Relaxed structures: BiSbSe2Te

In BiSbSe2Te, one Se atom in 12 (next to 2 Bi and 1 Sb) was replaced by Br or I. All runs used one cell of 30 atoms, in which the atoms and the lattice relaxed.

BiSbSe2Te (P-1), relaxed in r2SCAN+D3(BJ) (our DFT code):
{"group": "P-1", "cell": {"a": 4.168, "b": 7.247, "c": 10.265, "alpha": 76.65, "beta": 89.98, "gamma": 89.95}, "sites": [["Bi", "2i", 0.2507, 0.8568, 0.1967], ["Sb", "2i", 0.2498, 0.6632, 0.7746], ["Se", "2i", 0.2499, 0.4521, 0.3636], ["Se", "2i", 0.2499, 0.0245, 0.6407], ["Te", "2i", 0.2498, 0.2552, 0.0034]]}

BiSbSe2Te (P-1), relaxed in rVV10 (our DFT code):
{"group": "P-1", "cell": {"a": 4.272, "b": 7.405, "c": 10.162, "alpha": 76.24, "beta": 89.95, "gamma": 89.97}, "sites": [["Bi", "2i", 0.2505, 0.853, 0.2043], ["Sb", "2i", 0.2497, 0.6639, 0.7703], ["Se", "2i", 0.2498, 0.4511, 0.3739], ["Se", "2i", 0.2499, 0.03, 0.6306], ["Te", "2i", 0.2499, 0.2552, 0.0032]]}

BiSbSe2Te (P-1), relaxed in r2SCAN+rVV10 (our DFT code):
{"group": "P-1", "cell": {"a": 4.171, "b": 7.249, "c": 10.267, "alpha": 76.65, "beta": 89.98, "gamma": 89.95}, "sites": [["Bi", "2i", 0.2507, 0.8566, 0.1969], ["Sb", "2i", 0.2498, 0.6633, 0.7746], ["Se", "2i", 0.2499, 0.4522, 0.364], ["Se", "2i", 0.2499, 0.0249, 0.6403], ["Te", "2i", 0.2498, 0.2554, 0.0034]]}

BiSbSe2Te (P-1), relaxed in HSE06+D3(BJ) (VASP):
{"group": "P-1", "cell": {"a": 4.103, "b": 7.121, "c": 9.864, "alpha": 103.82, "beta": 90.05, "gamma": 90.06}, "sites": [["Bi", "2i", 0.251, 0.8527, 0.7967], ["Sb", "2i", 0.2496, 0.6635, 0.2278], ["Se", "2i", 0.2497, 0.0301, 0.37], ["Se", "2i", 0.2501, 0.4491, 0.6262], ["Te", "2i", 0.2499, 0.2586, 0.9962]]}

Br substituting for Se (next to 2 Bi and 1 Sb) in BiSbSe2Te (P-1), 1 in 12, relaxed in r2SCAN+D3(BJ) (our DFT code):
30
Lattice="7.2755 -4.2364 0.0339 -2.3805 4.2383 9.8851 -7.2871 -8.493 -0.0302" pbc="T T T"
Te -1.882 -9.548 0.032
Bi 0.584 -9.534 1.945
Bi 0.588 -1.07 1.925
Bi 0.681 -5.293 2.053
Sb -3.005 -7.45 2.2
Sb 4.306 -3.133 2.209
Sb -3.024 -3.225 2.316
Se -0.693 -7.427 3.523
Se -0.681 -3.189 3.549
Se -0.695 1.056 3.512
Se -4.18 -5.312 3.573
Se 3.089 -5.31 3.616
Se 3.127 -1.034 3.57
Se -1.704 -9.516 6.323
Se -5.543 -7.464 6.294
Br -1.774 -5.319 6.292
Se -5.494 -3.153 6.344
Se 1.803 -3.22 6.323
Se -1.724 -1.08 6.308
Sb -6.686 -5.294 7.649
Sb 0.598 -1.064 7.629
Sb 0.8 -5.29 7.825
Bi -2.91 1.081 7.83
Bi -3.079 -7.541 8.018
Bi -3.003 -3.106 7.999
Te -7.83 -3.2 9.815
Te -4.256 -1.032 9.802
Te -0.536 1.038 9.846
Te -0.532 -3.171 9.878
Te 3.012 -1.092 9.904

Br substituting for Se (next to 2 Bi and 1 Sb) in BiSbSe2Te (P-1), 1 in 12, relaxed in rVV10 (our DFT code):
30
Lattice="7.4665 -4.3275 0.0257 -2.4643 4.3113 9.7988 -7.4581 -8.6406 -0.0087" pbc="T T T"
Te -1.916 -9.726 0.038
Bi 0.613 -9.712 2.002
Bi 0.614 -1.092 1.981
Bi 0.696 -5.392 2.101
Sb -3.078 -7.585 2.239
Sb 4.414 -3.215 2.227
Sb -3.102 -3.277 2.352
Se -0.689 -7.565 3.593
Se -4.309 -5.404 3.646
Se -0.676 -3.25 3.609
Se 3.183 -1.068 3.629
Se -0.699 1.076 3.57
Se 3.167 -5.42 3.687
Se -1.763 -9.701 6.184
Se -5.663 -7.59 6.158
Br -1.832 -5.424 6.189
Se 1.854 -3.278 6.168
Se -5.625 -3.223 6.201
Se -1.794 -1.106 6.161
Sb 0.604 -1.092 7.517
Sb -6.855 -5.393 7.554
Sb 0.811 -5.4 7.72
Bi -3.007 1.095 7.696
Bi -3.157 -7.694 7.906
Bi -3.092 -3.166 7.878
Te -8.04 -3.248 9.746
Te -4.379 -1.059 9.724
Te -0.552 -3.24 9.788
Te 3.073 -1.131 9.808
Te -0.571 1.05 9.762

Br substituting for Se (next to 2 Bi and 1 Sb) in BiSbSe2Te (P-1), 1 in 12, relaxed in r2SCAN+rVV10 (our DFT code):
30
Lattice="7.2776 -4.2354 0.0301 -2.3831 4.2429 9.884 -7.2942 -8.4995 -0.0311" pbc="T T T"
Te -1.891 -9.551 0.03
Bi 0.581 -9.539 1.941
Bi 0.591 -1.071 1.922
Bi 0.68 -5.297 2.045
Sb -3.011 -7.455 2.203
Sb 4.309 -3.134 2.21
Sb -3.029 -3.226 2.319
Se -0.693 -7.429 3.522
Se -0.68 -3.19 3.548
Se -0.691 1.055 3.517
Se -4.188 -5.312 3.577
Se 3.088 -5.309 3.616
Se 3.127 -1.035 3.574
Se -1.715 -9.517 6.314
Se -5.549 -7.466 6.287
Br -1.777 -5.317 6.289
Se -5.5 -3.153 6.335
Se 1.802 -3.218 6.314
Se -1.73 -1.077 6.302
Sb -6.697 -5.296 7.643
Sb 0.594 -1.062 7.622
Sb 0.795 -5.291 7.814
Bi -2.917 1.084 7.828
Bi -3.089 -7.541 8.015
Bi -3.011 -3.104 7.999
Te -7.835 -3.2 9.812
Te -4.263 -1.03 9.803
Te -0.534 1.043 9.84
Te -0.535 -3.17 9.872
Te 3.008 -1.088 9.9

Br substituting for Se (next to 2 Bi and 1 Sb) in BiSbSe2Te (P-1), 1 in 12, relaxed in HSE06+D3(BJ) (VASP):
30
Lattice="7.193 -4.2038 0.0322 -2.3816 4.1581 9.484 -7.1284 -8.2966 -0.0052" pbc="T T T"
Te -1.831 -9.367 0.049
Te 5.311 -5.281 0.029
Bi 0.625 -9.383 1.935
Bi 0.597 -1.067 1.905
Bi 0.691 -5.212 2.011
Sb -2.932 -7.315 2.155
Sb -2.974 -3.157 2.245
Sb 4.243 -3.148 2.151
Se -0.63 -7.297 3.482
Se -4.104 -5.194 3.534
Se -0.644 -3.14 3.49
Se 3.07 -1.062 3.523
Se -0.68 1.027 3.464
Se 3.082 -5.238 3.577
Se -1.645 -9.345 5.99
Se -5.41 -7.295 5.962
Br -1.702 -5.223 5.999
Se 1.793 -3.165 5.975
Se -5.398 -3.077 5.996
Se -1.709 -1.058 5.965
Sb -6.555 -5.156 7.327
Sb 0.592 -1.047 7.301
Sb 0.8 -5.192 7.487
Bi -2.887 1.073 7.466
Bi -2.959 -3.033 7.649
Bi -3.008 -7.399 7.674
Te -7.674 -3.106 9.432
Te -0.51 1.011 9.441
Te -0.482 -3.129 9.476
Te -4.206 -1.001 9.459

I substituting for Se (next to 2 Bi and 1 Sb) in BiSbSe2Te (P-1), 1 in 12, relaxed in r2SCAN+D3(BJ) (our DFT code):
30
Lattice="7.2877 -4.2521 0.0326 -2.389 4.2485 10.004 -7.2889 -8.5057 -0.0269" pbc="T T T"
Te -1.89 -9.57 0.028
Te 5.392 -5.364 0.053
Bi 0.604 -9.571 1.925
Bi 0.588 -1.071 1.915
Bi 0.698 -5.301 2.032
Sb -2.997 -7.503 2.208
Sb 4.325 -3.15 2.245
Sb -3.045 -3.213 2.34
Se -0.673 -7.477 3.497
Se -0.673 -3.167 3.533
Se -0.684 1.054 3.529
Se -4.217 -5.307 3.558
Se 3.089 -5.297 3.639
Se 3.145 -1.053 3.588
I -1.78 -5.326 6.239
Se -1.71 -9.553 6.447
Se -5.543 -7.503 6.409
Se 1.82 -3.227 6.448
Se -1.729 -1.069 6.439
Se -5.488 -3.138 6.468
Sb -6.694 -5.3 7.746
Sb 0.596 -1.063 7.732
Sb 0.825 -5.296 7.936
Bi -2.916 1.084 7.975
Bi -3.099 -7.587 8.165
Bi -3.028 -3.077 8.176
Te -7.83 -3.213 9.911
Te -0.533 -3.178 10.013
Te -4.268 -1.005 9.985
Te -0.523 1.048 9.968

I substituting for Se (next to 2 Bi and 1 Sb) in BiSbSe2Te (P-1), 1 in 12, relaxed in rVV10 (our DFT code):
30
Lattice="7.507 -4.3421 0.0192 -2.5028 4.2972 9.8939 -7.4673 -8.6151 0.0188" pbc="T T T"
Te -1.919 -9.727 0.044
Te 5.562 -5.47 0.044
Bi 0.639 -9.724 1.987
Bi 0.621 -1.086 1.987
Bi 0.729 -5.374 2.112
Sb -3.073 -7.606 2.238
Sb 4.452 -3.232 2.251
Sb -3.124 -3.241 2.381
Se -0.665 -7.595 3.569
Se -4.356 -5.387 3.634
Se -0.661 -3.211 3.611
Se 3.206 -1.08 3.635
Se -0.698 1.076 3.586
Se 3.189 -5.413 3.73
I -1.839 -5.425 6.144
Se -1.774 -9.72 6.288
Se -5.68 -7.607 6.261
Se 1.865 -3.288 6.279
Se -5.646 -3.203 6.326
Se -1.819 -1.107 6.274
Sb -6.89 -5.395 7.643
Sb 0.59 -1.108 7.61
Bi -3.037 1.086 7.808
Sb 0.839 -5.405 7.852
Bi -3.194 -7.744 8.027
Bi -3.135 -3.132 8.039
Te -8.08 -3.255 9.833
Te -0.566 -3.243 9.911
Te -4.401 -1.03 9.903
Te -0.583 1.043 9.865

I substituting for Se (next to 2 Bi and 1 Sb) in BiSbSe2Te (P-1), 1 in 12, relaxed in r2SCAN+rVV10 (our DFT code):
30
Lattice="7.2856 -4.2533 0.0345 -2.3848 4.2513 10.0012 -7.2893 -8.5124 -0.0296" pbc="T T T"
Te -1.893 -9.577 0.025
Te 5.388 -5.368 0.055
Bi 0.6 -9.578 1.927
Bi 0.588 -1.07 1.919
Bi 0.696 -5.304 2.036
Sb -2.999 -7.505 2.206
Sb 4.322 -3.151 2.245
Sb -3.045 -3.215 2.338
Se -0.672 -7.482 3.502
Se -0.67 -3.168 3.538
Se -0.682 1.055 3.533
Se -4.218 -5.316 3.561
Se 3.088 -5.3 3.645
Se 3.142 -1.051 3.593
I -1.778 -5.33 6.234
Se -1.711 -9.559 6.437
Se -5.539 -7.505 6.4
Se 1.821 -3.224 6.441
Se -1.729 -1.071 6.431
Se -5.482 -3.14 6.459
Sb -6.691 -5.307 7.742
Sb 0.597 -1.065 7.732
Sb 0.826 -5.299 7.936
Bi -2.912 1.086 7.968
Bi -3.097 -7.592 8.158
Bi -3.026 -3.08 8.169
Te -7.824 -3.214 9.906
Te -0.528 -3.179 10.01
Te -4.263 -1.005 9.983
Te -0.519 1.05 9.965

I substituting for Se (next to 2 Bi and 1 Sb) in BiSbSe2Te (P-1), 1 in 12, relaxed in HSE06+D3(BJ) (VASP):
30
Lattice="7.2206 -4.2267 0.0324 -2.4037 4.1572 9.5616 -7.1241 -8.2873 0.0092" pbc="T T T"
Te -1.812 -5.13 0.048
Te -1.823 -9.38 0.05
Te 5.325 -5.322 0.066
Bi 0.659 -9.417 1.917
Bi 0.6 -1.067 1.902
Bi 0.718 -5.214 2.017
Sb -2.913 -7.351 2.154
Sb 4.271 -3.173 2.177
Sb -2.988 -3.14 2.264
Se -0.597 -7.345 3.461
Se -4.139 -5.191 3.519
Se -0.631 -3.112 3.485
Se 3.088 -1.083 3.53
Se -0.676 1.026 3.477
Se 3.098 -5.233 3.609
I -1.71 -5.231 5.938
Se -5.403 -7.319 6.045
Se -1.637 -9.371 6.081
Se 1.806 -3.173 6.07
Se -5.401 -3.06 6.088
Se -1.718 -1.054 6.057
Sb -6.565 -5.149 7.398
Sb 0.587 -1.053 7.376
Sb 0.832 -5.197 7.594
Bi -2.898 1.074 7.565
Bi -3.025 -7.442 7.782
Bi -2.986 -3.003 7.782
Te -7.68 -3.113 9.494
Te -0.509 1.01 9.527
Te -0.484 -3.138 9.574
